Relaxed structures: Ga3AlN4

A uniaxial stress strained Ga3AlN4 along [0001]. Positive strain is tensile. The atoms and the rest of the lattice relaxed, so that the only stress is the imposed one.

Ga3AlN4 (P3m1), -0.75% uniaxial strain along [0001], relaxed in PBE (VASP):
{"group": "P3m1", "cell": {"a": 3.2, "c": 10.31}, "sites": [["Al", "1b", "1/3", "2/3", 0.4986], ["Ga", "1b", "1/3", "2/3", 0.999], ["Ga", "1c", "2/3", "1/3", 0.2525], ["Ga", "1c", "2/3", "1/3", 0.7459], ["N", "1b", "1/3", "2/3", 0.1901], ["N", "1b", "1/3", "2/3", 0.6828], ["N", "1c", "2/3", "1/3", 0.4441], ["N", "1c", "2/3", "1/3", 0.937]]}

Ga3AlN4 (P3m1), -1.5% uniaxial strain along [0001], relaxed in PBE (VASP):
{"group": "P3m1", "cell": {"a": 3.204, "c": 10.232}, "sites": [["Al", "1b", "1/3", "2/3", 0.4982], ["Ga", "1b", "1/3", "2/3", 0.9986], ["Ga", "1c", "2/3", "1/3", 0.2521], ["Ga", "1c", "2/3", "1/3", 0.7455], ["N", "1b", "1/3", "2/3", 0.1905], ["N", "1b", "1/3", "2/3", 0.6832], ["N", "1c", "2/3", "1/3", 0.4445], ["N", "1c", "2/3", "1/3", 0.9374]]}

Ga3AlN4 (P3m1), -2.25% uniaxial strain along [0001], relaxed in PBE (VASP):
{"group": "P3m1", "cell": {"a": 3.209, "c": 10.154}, "sites": [["Al", "1b", "1/3", "2/3", 0.4978], ["Ga", "1b", "1/3", "2/3", 0.9982], ["Ga", "1c", "2/3", "1/3", 0.2517], ["Ga", "1c", "2/3", "1/3", 0.745], ["N", "1b", "1/3", "2/3", 0.191], ["N", "1b", "1/3", "2/3", 0.6836], ["N", "1c", "2/3", "1/3", 0.4449], ["N", "1c", "2/3", "1/3", 0.9378]]}

Ga3AlN4 (P3m1), -2.25% uniaxial strain along [0001], other dimensions held, relaxed in PBE (VASP):
{"group": "P3m1", "cell": {"a": 3.195, "c": 10.154}, "sites": [["Al", "1b", "1/3", "2/3", 0.4979], ["Ga", "1b", "1/3", "2/3", 0.9984], ["Ga", "1c", "2/3", "1/3", 0.2519], ["Ga", "1c", "2/3", "1/3", 0.7453], ["N", "1b", "1/3", "2/3", 0.1908], ["N", "1b", "1/3", "2/3", 0.6834], ["N", "1c", "2/3", "1/3", 0.4447], ["N", "1c", "2/3", "1/3", 0.9376]]}
